Relaxed structures: Ti2RhPtGa2

In Ti2RhPtGa2, every Rh atom was replaced by Cu, Ru or Ag. Each began in the structure of Ti2RhPtGa2, and the atoms and the lattice relaxed within its symmetry.

Ti2RhPtGa2 (P-6m2), relaxed in rVV10 (VASP):
{"group": "P-6m2", "cell": {"a": 4.453, "c": 5.402}, "sites": [["Ga", "1b", 0, 0, 0.5], ["Ga", "1c", "1/3", "2/3", 0], ["Pt", "1d", "1/3", "2/3", 0.5], ["Rh", "1a", 0, 0, 0], ["Ti", "2i", "2/3", "1/3", 0.2432]]}

Ti2RhPtGa2 (P-6m2), relaxed in r2SCAN+SOC (our DFT code):
{"group": "P-6m2", "cell": {"a": 4.386, "c": 5.335}, "sites": [["Ga", "1b", 0, 0, 0.5], ["Ga", "1c", "1/3", "2/3", 0], ["Pt", "1d", "1/3", "2/3", 0.5], ["Rh", "1a", 0, 0, 0], ["Ti", "2i", "2/3", "1/3", 0.2437]]}

Ti2RhPtGa2 (P-6m2), relaxed in LDA (SIESTA):
{"group": "P-6m2", "cell": {"a": 4.351, "c": 5.22}, "sites": [["Ga", "1b", 0, 0, 0.5], ["Ga", "1c", "1/3", "2/3", 0], ["Pt", "1d", "1/3", "2/3", 0.5], ["Rh", "1a", 0, 0, 0], ["Ti", "2i", "2/3", "1/3", 0.2429]]}

Ti2CuPtGa2 (P-6m2), relaxed in PBEsol (our DFT code):
{"group": "P-6m2", "cell": {"a": 4.291, "c": 5.473}, "sites": [["Cu", "1a", 0, 0, 0], ["Ga", "1b", 0, 0, 0.5], ["Ga", "1c", "1/3", "2/3", 0], ["Pt", "1d", "1/3", "2/3", 0.5], ["Ti", "2i", "2/3", "1/3", 0.2504]]}

Ti2CuPtGa2 (P-6m2), relaxed in r2SCAN+SOC (our DFT code):
{"group": "P-6m2", "cell": {"a": 4.298, "c": 5.552}, "sites": [["Cu", "1a", 0, 0, 0], ["Ga", "1b", 0, 0, 0.5], ["Ga", "1c", "1/3", "2/3", 0], ["Pt", "1d", "1/3", "2/3", 0.5], ["Ti", "2i", "2/3", "1/3", 0.2503]]}

Ti2RuPtGa2 (P-6m2), relaxed in PBEsol (our DFT code):
{"group": "P-6m2", "cell": {"a": 4.362, "c": 5.305}, "sites": [["Ga", "1b", 0, 0, 0.5], ["Ga", "1c", "1/3", "2/3", 0], ["Pt", "1d", "1/3", "2/3", 0.5], ["Ru", "1a", 0, 0, 0], ["Ti", "2i", "2/3", "1/3", 0.2386]]}

Ti2RuPtGa2 (P-6m2), relaxed in rVV10 (VASP):
{"group": "P-6m2", "cell": {"a": 4.441, "c": 5.428}, "sites": [["Ga", "1b", 0, 0, 0.5], ["Ga", "1c", "1/3", "2/3", 0], ["Pt", "1d", "1/3", "2/3", 0.5], ["Ru", "1a", 0, 0, 0], ["Ti", "2i", "2/3", "1/3", 0.2382]]}

Ti2RuPtGa2 (P-6m2), relaxed in r2SCAN+SOC (our DFT code):
{"group": "P-6m2", "cell": {"a": 4.372, "c": 5.375}, "sites": [["Ga", "1b", 0, 0, 0.5], ["Ga", "1c", "1/3", "2/3", 0], ["Pt", "1d", "1/3", "2/3", 0.5], ["Ru", "1a", 0, 0, 0], ["Ti", "2i", "2/3", "1/3", 0.2389]]}

Ti2RuPtGa2 (P-6m2), relaxed in LDA (SIESTA):
{"group": "P-6m2", "cell": {"a": 4.339, "c": 5.26}, "sites": [["Ga", "1b", 0, 0, 0.5], ["Ga", "1c", "1/3", "2/3", 0], ["Pt", "1d", "1/3", "2/3", 0.5], ["Ru", "1a", 0, 0, 0], ["Ti", "2i", "2/3", "1/3", 0.2385]]}

Ti2AgPtGa2 (P-6m2), relaxed in PBEsol (our DFT code):
{"group": "P-6m2", "cell": {"a": 4.383, "c": 5.54}, "sites": [["Ag", "1a", 0, 0, 0], ["Ga", "1b", 0, 0, 0.5], ["Ga", "1c", "1/3", "2/3", 0], ["Pt", "1d", "1/3", "2/3", 0.5], ["Ti", "2i", "2/3", "1/3", 0.2571]]}

Ti2AgPtGa2 (P-6m2), relaxed in r2SCAN+SOC (our DFT code):
{"group": "P-6m2", "cell": {"a": 4.397, "c": 5.611}, "sites": [["Ag", "1a", 0, 0, 0], ["Ga", "1b", 0, 0, 0.5], ["Ga", "1c", "1/3", "2/3", 0], ["Pt", "1d", "1/3", "2/3", 0.5], ["Ti", "2i", "2/3", "1/3", 0.2572]]}
